Relaxed structures: La5YO9

One point defect at a time was put into La5YO9: H interstitial; Li interstitial. The perfect cell has 30 atoms. Its lattice was held, and the atoms relaxed.

La5YO9 (Cm), relaxed in PBEsol:
{"group": "Cm", "cell": {"a": 13.693, "b": 3.881, "c": 8.993, "beta": 102.9}, "sites": [["La", "2a", 0.1421, 0, 0.5252], ["La", "2a", 0.1887, 0, 0.1365], ["La", "2a", 0.3112, 0.5, 0.8608], ["La", "2a", 0.3622, 0.5, 0.477], ["La", "2a", 0.473, 0, 0.1889], ["O", "2a", 0.0119, 0, 0.6704], ["O", "2a", 0.1592, 0.5, 0.6719], ["O", "2a", 0.1635, 0.5, 0.9854], ["O", "2a", 0.1657, 0.5, 0.3328], ["O", "2a", 0.3215, 0, 0.0093], ["O", "2a", 0.3391, 0, 0.3289], ["O", "2a", 0.3447, 0, 0.677], ["O", "2a", 0.493, 0.5, 0.9976], ["O", "2a", 0.4934, 0.5, 0.342], ["Y", "2a", 0.0308, 0.5, 0.7963]]}

A neutral Li interstitial in La5YO9 (Cm), 30-atom cell, spin-polarized, relaxed in PBEsol:
31
Lattice="-6.8466 1.9403 0.0097 0 7.7611 0 1.9956 -3.8805 -8.7689" pbc="T T T"
O -4.739 -1.897 -8.752
O -0.196 1.955 -8.718
O -0.272 -1.962 -8.578
O -4.842 1.837 -8.583
La -2.513 -1.956 -7.667
La -2.601 1.939 -7.416
Y 1.182 -1.887 -6.96
Y 1.14 1.899 -6.977
O -3.383 -0.02 -5.952
O -3.409 3.896 -5.956
O -0.889 -1.952 -5.9
O -0.83 1.952 -5.867
O 1.145 3.883 -5.9
O 1.184 0.001 -5.797
La -0.909 -0.021 -4.616
La -0.834 3.902 -4.546
La -3.95 5.811 -4.398
La -3.993 1.952 -4.027
O -6.101 1.956 -3.023
O -1.511 5.825 -2.957
O -1.621 1.945 -2.901
O -3.945 4.051 -2.855
O -6.021 5.823 -2.862
O -3.967 7.603 -2.884
Li -4.258 5.859 -1.692
La -6.102 3.799 -1.605
La -6.199 7.859 -1.637
La -2.246 3.812 -1.171
La -2.311 7.841 -1.199
O -4.346 4.031 -0.089
O -4.416 7.576 -0.132
